Relaxed structures: ZnNiGaO4

In ZnNiGaO4, one Zn atom in 4 was replaced by Cd, Au or Hg. All runs used one cell of 28 atoms, in which the atoms and the lattice relaxed.

ZnNiGaO4 (Imma), spin-polarized, relaxed in r2SCAN:
{"group": "Imma", "cell": {"a": 5.91, "b": 5.919, "c": 8.036}, "sites": [["Ga", "4d", 0.25, 0.25, 0.75], ["Ni", "4a", 0, 0, 0], ["O", "8h", 0, 0.0243, 0.7658], ["O", "8i", 0.2265, 0.25, 0.9916], ["Zn", "4e", 0, 0.25, 0.3709]]}

ZnNiGaO4 (Imma), spin-polarized, relaxed in PBEsol:
{"group": "Imma", "cell": {"a": 5.881, "b": 5.891, "c": 8.093}, "sites": [["Ga", "4d", 0.25, 0.25, 0.75], ["Ni", "4a", 0, 0, 0], ["O", "8h", 0, 0.0233, 0.765], ["O", "8i", 0.2233, 0.25, 0.9922], ["Zn", "4e", 0, 0.25, 0.3714]]}

ZnNiGaO4 (Imma), spin-polarized, relaxed in r2SCAN+rVV10:
{"group": "Imma", "cell": {"a": 5.893, "b": 5.901, "c": 8.016}, "sites": [["Ga", "4d", 0.25, 0.25, 0.75], ["Ni", "4a", 0, 0, 0], ["O", "8h", 0, 0.0241, 0.7655], ["O", "8i", 0.2265, 0.25, 0.9919], ["Zn", "4e", 0, 0.25, 0.3709]]}

Cd substituting for Zn in ZnNiGaO4 (Imma), 1 in 4, spin-polarized, relaxed in r2SCAN:
28
Lattice="0 5.9586 0 5.9779 0 0 0 0 -8.1102" pbc="T T T"
Ga 0 2.992 -8.066
Ga 0 5.945 -8.066
O 1.339 1.49 -7.997
O 4.638 1.49 -7.997
Zn 2.989 4.469 -7.135
O 0 0.144 -6.142
Ni 1.517 1.49 -6.117
Ni 4.461 1.49 -6.117
O 0 2.835 -6.142
O 2.989 0.13 -6.048
O 2.989 2.85 -6.048
Zn 0 4.469 -5.041
O 1.723 1.49 -4.271
O 4.255 1.49 -4.271
Ga 2.989 2.998 -4.086
Ga 2.989 5.94 -4.086
O 1.634 4.469 -3.917
O 4.344 4.469 -3.917
Cd 0 1.49 -3.072
O 2.989 3.117 -2.11
O 2.989 5.821 -2.11
Ni 1.505 4.469 -1.993
Ni 4.473 4.469 -1.993
O 0 3.215 -1.869
O 0 5.722 -1.869
Zn 2.989 1.49 -0.979
O 1.36 4.469 -0.096
O 4.618 4.469 -0.096

Cd substituting for Zn in ZnNiGaO4 (Imma), 1 in 4, spin-polarized, relaxed in PBEsol:
28
Lattice="0 5.9241 0 5.9374 0 0 0 0 -8.185" pbc="T T T"
O 1.338 1.481 -8.07
O 4.599 1.481 -8.07
Ga 0 2.977 -8.141
Ga 0 5.909 -8.141
Zn 2.969 4.443 -7.195
O 0 0.167 -6.196
Ni 1.503 1.481 -6.173
Ni 4.434 1.481 -6.173
O 0 2.795 -6.196
O 2.969 0.155 -6.11
O 2.969 2.807 -6.11
Zn 0 4.443 -5.091
O 1.698 1.481 -4.313
O 4.24 1.481 -4.313
Ga 2.969 2.981 -4.123
Ga 2.969 5.905 -4.123
O 1.619 4.443 -3.968
O 4.319 4.443 -3.968
Cd 0 1.481 -3.082
O 2.969 3.112 -2.131
O 2.969 5.774 -2.131
Ni 1.498 4.443 -2.012
Ni 4.439 4.443 -2.012
O 0 3.213 -1.887
O 0 5.673 -1.887
Zn 2.969 1.481 -0.992
O 1.355 4.443 -0.083
O 4.582 4.443 -0.083

Cd substituting for Zn in ZnNiGaO4 (Imma), 1 in 4, spin-polarized, relaxed in r2SCAN+rVV10:
28
Lattice="0 5.942 0 5.9617 0 0 0 0 -8.0861" pbc="T T T"
O 1.336 1.485 -7.978
O 4.626 1.485 -7.978
Ga 0 2.984 -8.042
Ga 0 5.929 -8.042
Zn 2.981 4.456 -7.115
O 0 0.143 -6.121
Ni 1.513 1.485 -6.099
Ni 4.449 1.485 -6.099
O 0 2.828 -6.121
O 2.981 0.129 -6.033
O 2.981 2.842 -6.033
Zn 0 4.456 -5.024
O 1.718 1.485 -4.256
O 4.243 1.485 -4.256
Ga 2.981 2.99 -4.073
Ga 2.981 5.923 -4.073
O 1.629 4.456 -3.904
O 4.333 4.456 -3.904
Cd 0 1.485 -3.062
O 2.981 3.109 -2.101
O 2.981 5.804 -2.101
Ni 1.501 4.456 -1.987
Ni 4.46 4.456 -1.987
O 0 3.207 -1.866
O 0 5.706 -1.866
Zn 2.981 1.485 -0.976
O 1.357 4.456 -0.096
O 4.605 4.456 -0.096

Au substituting for Zn in ZnNiGaO4 (Imma), 1 in 4, spin-polarized, relaxed in r2SCAN:
28
Lattice="0 5.8984 0 5.8658 0 0 0 0 -8.3538" pbc="T T T"
Ga 0 2.972 -8.28
Ga 0 5.875 -8.28
O 1.33 1.475 -8.219
O 4.536 1.475 -8.219
Zn 2.933 4.424 -7.321
O 0 0.17 -6.339
Ni 1.49 1.475 -6.306
Ni 4.376 1.475 -6.306
O 0 2.779 -6.339
O 2.933 0.159 -6.229
O 2.933 2.79 -6.229
Zn 0 4.424 -5.2
O 1.653 1.475 -4.462
O 4.213 1.475 -4.462
Ga 2.933 2.98 -4.217
Ga 2.933 5.867 -4.217
O 1.607 4.424 -4.103
O 4.259 4.424 -4.103
Au 0 1.475 -3.042
O 2.933 3.076 -2.217
O 2.933 5.772 -2.217
Ni 1.49 4.424 -2.048
Ni 4.376 4.424 -2.048
O 0 3.202 -1.89
O 0 5.646 -1.89
Zn 2.933 1.475 -1.047
O 1.332 4.424 -0.039
O 4.534 4.424 -0.039

Au substituting for Zn in ZnNiGaO4 (Imma), 1 in 4, spin-polarized, relaxed in PBEsol:
28
Lattice="0 5.9408 0 5.8813 0 0 0 0 -8.2254" pbc="T T T"
Ga 0 2.98 -8.171
Ga 0 5.931 -8.171
O 1.327 1.485 -8.123
O 4.555 1.485 -8.123
Zn 2.941 4.456 -7.219
O 0 0.158 -6.237
Ni 1.491 1.485 -6.207
Ni 4.391 1.485 -6.207
O 0 2.813 -6.237
O 2.941 0.155 -6.14
O 2.941 2.815 -6.14
Zn 0 4.456 -5.099
O 1.656 1.485 -4.362
O 4.225 1.485 -4.362
Ga 2.941 2.98 -4.144
Ga 2.941 5.931 -4.144
O 1.606 4.456 -3.979
O 4.275 4.456 -3.979
Au 0 1.485 -2.929
O 2.941 3.135 -2.146
O 2.941 5.776 -2.146
Ni 1.488 4.456 -2.025
Ni 4.394 4.456 -2.025
O 0 3.272 -1.911
O 0 5.639 -1.911
Zn 2.941 1.485 -1.039
O 1.346 4.456 -0.102
O 4.535 4.456 -0.102

Au substituting for Zn in ZnNiGaO4 (Imma), 1 in 4, spin-polarized, relaxed in r2SCAN+rVV10:
28
Lattice="0 5.8829 0 5.8462 0 0 0 0 -8.3297" pbc="T T T"
Ga 0 2.964 -8.257
Ga 0 5.86 -8.257
O 1.327 1.471 -8.197
O 4.519 1.471 -8.197
Zn 2.923 4.412 -7.297
O 0 0.169 -6.319
Ni 1.485 1.471 -6.288
Ni 4.361 1.471 -6.288
O 0 2.773 -6.319
O 2.923 0.158 -6.211
O 2.923 2.783 -6.211
Zn 0 4.412 -5.188
O 1.645 1.471 -4.449
O 4.201 1.471 -4.449
Ga 2.923 2.972 -4.203
Ga 2.923 5.852 -4.203
O 1.599 4.412 -4.09
O 4.247 4.412 -4.09
Au 0 1.471 -3.034
O 2.923 3.066 -2.209
O 2.923 5.758 -2.209
Ni 1.485 4.412 -2.042
Ni 4.361 4.412 -2.042
O 0 3.194 -1.887
O 0 5.63 -1.887
Zn 2.923 1.471 -1.044
O 1.33 4.412 -0.039
O 4.516 4.412 -0.039

Hg substituting for Zn in ZnNiGaO4 (Imma), 1 in 4, spin-polarized, relaxed in r2SCAN:
28
Lattice="0 5.9129 0 5.8845 0 0 0 0 -8.3666" pbc="T T T"
O 1.333 4.435 -8.356
O 4.551 4.435 -8.356
Ga 0 2.994 -8.289
Ga 0 5.876 -8.289
O 1.335 1.478 -8.215
O 4.55 1.478 -8.215
Zn 2.942 4.435 -7.322
O 0 0.187 -6.34
O 2.942 0.173 -6.252
Ni 1.493 1.478 -6.32
Ni 4.392 1.478 -6.32
O 0 2.77 -6.34
O 2.942 2.783 -6.252
Zn 0 4.435 -5.231
O 1.682 1.478 -4.475
O 4.202 1.478 -4.475
Ga 2.942 2.998 -4.241
Ga 2.942 5.871 -4.241
O 1.615 4.435 -4.144
O 4.269 4.435 -4.144
Hg 0 1.478 -3.109
O 2.942 3.076 -2.228
O 2.942 5.794 -2.228
Ni 1.499 4.435 -2.047
Ni 4.385 4.435 -2.047
O 0 3.218 -1.863
O 0 5.651 -1.863
Zn 2.942 1.478 -1.028

Hg substituting for Zn in ZnNiGaO4 (Imma), 1 in 4, spin-polarized, relaxed in PBEsol:
28
Lattice="0 5.933 0 5.9201 0 0 0 0 -8.2528" pbc="T T T"
Ga 0 2.987 -8.193
Ga 0 5.912 -8.193
O 1.336 1.483 -8.134
O 4.584 1.483 -8.134
Zn 2.96 4.45 -7.245
O 0 0.173 -6.25
O 0 2.794 -6.25
O 2.96 0.161 -6.167
Ni 1.501 1.483 -6.234
Ni 4.419 1.483 -6.234
O 2.96 2.806 -6.167
Zn 0 4.45 -5.133
O 1.701 1.483 -4.385
O 4.219 1.483 -4.385
Ga 2.96 2.996 -4.166
Ga 2.96 5.904 -4.166
O 1.616 4.45 -4.016
O 4.304 4.45 -4.016
Hg 0 1.483 -3.068
O 2.96 3.112 -2.163
O 2.96 5.787 -2.163
Ni 1.505 4.45 -2.022
Ni 4.415 4.45 -2.022
O 0 3.25 -1.875
O 0 5.649 -1.875
Zn 2.96 1.483 -1.012
O 1.353 4.45 -0.063
O 4.567 4.45 -0.063

Hg substituting for Zn in ZnNiGaO4 (Imma), 1 in 4, spin-polarized, relaxed in r2SCAN+rVV10:
28
Lattice="0 5.8963 0 5.8679 0 0 0 0 -8.3422" pbc="T T T"
Ga 0 2.985 -8.265
O 1.331 4.422 -8.334
O 4.537 4.422 -8.334
Ga 0 5.859 -8.265
O 1.332 1.474 -8.195
O 4.536 1.474 -8.195
Zn 2.934 4.422 -7.3
O 0 0.185 -6.319
Ni 1.489 1.474 -6.302
Ni 4.379 1.474 -6.302
O 0 2.763 -6.319
O 2.934 0.171 -6.235
O 2.934 2.777 -6.235
Zn 0 4.422 -5.216
O 1.677 1.474 -4.46
O 4.191 1.474 -4.46
Ga 2.934 2.99 -4.228
Ga 2.934 5.855 -4.228
O 1.609 4.422 -4.13
O 4.259 4.422 -4.13
Hg 0 1.474 -3.101
O 2.934 3.066 -2.218
O 2.934 5.778 -2.218
Ni 1.496 4.422 -2.041
Ni 4.372 4.422 -2.041
O 0 3.21 -1.861
O 0 5.634 -1.861
Zn 2.934 1.474 -1.024
